Crystal record: Ru2CoNiAl4 (Cmmm)

The starting structure is that of RuAl (Pm-3m), with 1/4 of the Ru replaced by Co and 1/4 of the Ru replaced by Ni in one ordered arrangement.

We optimised the atoms and lattice with plane-wave r2SCAN in VASP, keeping the symmetry. We then ran LDA (GPAW) on the result. For comparison we relaxed it with PBEsol (VASP) and the machine-learned potential PET-OMat-S.

Computing times, on virtual CPUs of a shared Intel Xeon server
Method | k-points | One run
r2SCAN (VASP) | 7×7×12 | not given
r2SCAN (GPAW) | 7×7×12 | 4.6 min on 8 CPUs
PBEsol (VASP) | 7×7×12 | not given
LDA (GPAW) | 7×7×12 | 3.3 min on 4 CPUs
revTPSS (VASP) | 7×7×12 | not given
PET-OMat-S | n/a | under 1 s on 1 CPU
One run is the wall time to compute the 8-atom cell from scratch, at fixed geometry with those k-points, plus any analysis of its bands, orbitals and charges, which differs between methods.

The properties listed below are for a state with no moment on Co or Ni. The density of states is a broadened average over interpolated bands, and can be 20% or more from the value at the Fermi level itself.

Formation energy (eV/atom): r2SCAN gives −0.696, PBEsol gives −0.660, PET-OMat-S gives −0.651
Bulk modulus (GPa): PBEsol gives 198, PET-OMat-S gives 175
Density of states within 0.4 eV of E_F (states/eV per atom): r2SCAN gives 0.45, PBEsol gives 0.51, LDA gives 0.51
Shear modulus (GPa): PBEsol gives 113, PET-OMat-S gives 99

At 0 K, PBEsol finds no imaginary vibration at the zone centre.

The crystal is orthorhombic (Cmmm). Its primitive cell in JSON:
{"lattice_angstrom": [[2.9482, -5.7412, 0.0], [2.9482, 5.7412, 0.0], [0.0, 0.0, 2.9454]], "species": ["Al", "Al", "Al", "Al", "Co", "Ni", "Ru", "Ru"], "fractional": [[0.6213, 0.8685, 0.0], [0.1315, 0.3787, 0.0], [0.3787, 0.1315, 0.0], [0.8685, 0.6213, 0.0], [0.5, 0.5, 0.5], [0.0, 0.0, 0.5], [0.7531, 0.2469, 0.5], [0.2469, 0.7531, 0.5]]}